Relaxed structures: PbBi5

In PbBi5 at 6 GPa, every Pb atom was replaced by Zn or Cd. Each began in the structure of PbBi5, and the atoms and the lattice relaxed at 6 GPa within its symmetry.

PbBi5 (P-62m), at 6 GPa, relaxed in optB88-vdW (CP2K):
{"group": "P-62m", "cell": {"a": 6.084, "c": 5.649}, "sites": [["Bi", "2d", "1/3", "2/3", 0.5], ["Bi", "3f", 0, 0.3306, 0], ["Pb", "1b", 0, 0, 0.5]]}

ZnBi5 (P-62m), at 6 GPa, relaxed in PBEsol (VASP):
{"group": "P-62m", "cell": {"a": 5.791, "c": 5.356}, "sites": [["Bi", "2d", "1/3", "2/3", 0.5], ["Bi", "3f", 0, 0.3108, 0], ["Zn", "1b", 0, 0, 0.5]]}

ZnBi5 (P-62m), at 6 GPa, relaxed in optB88-vdW (CP2K):
{"group": "P-62m", "cell": {"a": 5.971, "c": 5.512}, "sites": [["Bi", "2d", "1/3", "2/3", 0.5], ["Bi", "3f", 0, 0.3065, 0], ["Zn", "1b", 0, 0, 0.5]]}

CdBi5 (P-62m), at 6 GPa, relaxed in PBEsol (VASP):
{"group": "P-62m", "cell": {"a": 5.824, "c": 5.448}, "sites": [["Bi", "2d", "1/3", "2/3", 0.5], ["Bi", "3f", 0, 0.3145, 0], ["Cd", "1b", 0, 0, 0.5]]}

CdBi5 (P-62m), at 6 GPa, relaxed in optB88-vdW (CP2K):
{"group": "P-62m", "cell": {"a": 5.998, "c": 5.61}, "sites": [["Bi", "2d", "1/3", "2/3", 0.5], ["Bi", "3f", 0, 0.31, 0], ["Cd", "1b", 0, 0, 0.5]]}
